Orthorhombic Ba5SeS3Te from first principles

This crystal was derived from Ba5Se4Te (Immm) by replacing 75% of the Se by S in an ordered pattern.

Method
We optimised the atoms and lattice with plane-wave HSE06 in VASP, keeping the symmetry. For comparison we relaxed it with r2SCAN (VASP), the machine-learned potential MACE-MPA-0 and PBEsol (GPAW).

Computing times, on virtual CPUs of a shared Intel Xeon server
Method | k-points | One run
HSE06 (VASP) | 3×3×3 | not given
PBEsol (GPAW) | 5×5×5 | 6.5 min on 8 CPUs
r2SCAN (VASP) | 5×5×5 | not given
MACE-MPA-0 | n/a | under 1 s on 1 CPU
One run is the wall time to compute the 10-atom cell from scratch, at fixed geometry with those k-points, plus any analysis of its bands, orbitals and charges, which differs between methods. Semilocal runs correct the energies, forces and stresses of HSE06 (VASP) for a coarse k-mesh, and a single run's time leaves them out.

Spin-orbit coupling is left out of the properties listed below, though the crystal holds Te. The formation energy's elemental references include the S8 molecule. The HSE06 k-mesh is coarse, which can put its gap about 0.1 eV off.

Structure
Orthorhombic, Imm2 (No. 44), with a = 4.636 Å, b = 6.621 Å, c = 23.267 Å
S 2b (0, 1/2, 0.3993), 2b (1/2, 0, 0.1015), 2b (1/2, 0, 0.2966)
Se 2b (0, 1/2, 0.2044)
Te 2b (1/2, 0, 0.4981)
Ba 2a (0, 0, 0.0007), 2a (0, 0, 0.8055), 2a (0, 0, 0.1982), 2a (0, 0, 0.6066), 2a (0, 0, 0.3890)

Properties
Band gap (eV): HSE06 gives 2.61, r2SCAN gives 2.17, PBEsol gives 1.60
Formation energy (eV/atom): HSE06 gives −2.213, r2SCAN gives −2.326, MACE-MPA-0 gives −1.990, PBEsol gives −2.007
Volume per atom (Å³): HSE06 gives 35.71, r2SCAN gives 35.99, MACE-MPA-0 gives 36.46, PBEsol gives 34.68
Bulk modulus (GPa): MACE-MPA-0 gives 40

In HSE06 the gap is indirect; the valence edge is mainly Te p.

Stability
At 0 K, MACE-MPA-0 finds no imaginary vibration in a supercell of 40 atoms. Its HSE06 energy of mixing from Ba5Se4Te and Ba5S4Te in the Immm structure is +6 meV/atom.